Relaxed structures: Sr5Si3

In Sr5Si3, every Sr atom was replaced by Ca, Ba or La. Each began in the structure of Sr5Si3, and the atoms and the lattice relaxed within its symmetry.

Sr5Si3 (I4/mcm), relaxed in PBE (VASP):
{"group": "I4/mcm", "cell": {"a": 8.069, "c": 15.886}, "sites": [["Si", "4a", 0, 0, 0.25], ["Si", "8h", 0.1076, 0.3924, 0], ["Sr", "4c", 0, 0, 0], ["Sr", "16l", 0.1798, 0.3202, 0.3586]]}

Ca5Si3 (I4/mcm), relaxed in PBE (VASP):
{"group": "I4/mcm", "cell": {"a": 7.638, "c": 14.798}, "sites": [["Ca", "4c", 0, 0, 0], ["Ca", "16l", 0.1797, 0.3203, 0.3595], ["Si", "4a", 0, 0, 0.25], ["Si", "8h", 0.1126, 0.3874, 0]]}

La5Si3 (I4/mcm), unstable to distortion according to a learned potential, relaxed in PBE (VASP):
{"group": "I4/mcm", "cell": {"a": 8.013, "c": 13.909}, "sites": [["La", "4c", 0, 0, 0], ["La", "16l", 0.1791, 0.3209, 0.3528], ["Si", "4a", 0, 0, 0.25], ["Si", "8h", 0.1129, 0.3871, 0]]}

Ca5Si3 (I4/mcm), held on the lattice of Sr5Si3, relaxed in PBE (VASP):
{"group": "I4/mcm", "cell": {"a": 8.068, "c": 15.887}, "sites": [["Ca", "4c", 0, 0, 0], ["Ca", "16l", 0.1837, 0.3163, 0.1352], ["Si", "4a", 0, 0, 0.25], ["Si", "8h", 0.1105, 0.3895, 0.5]]}
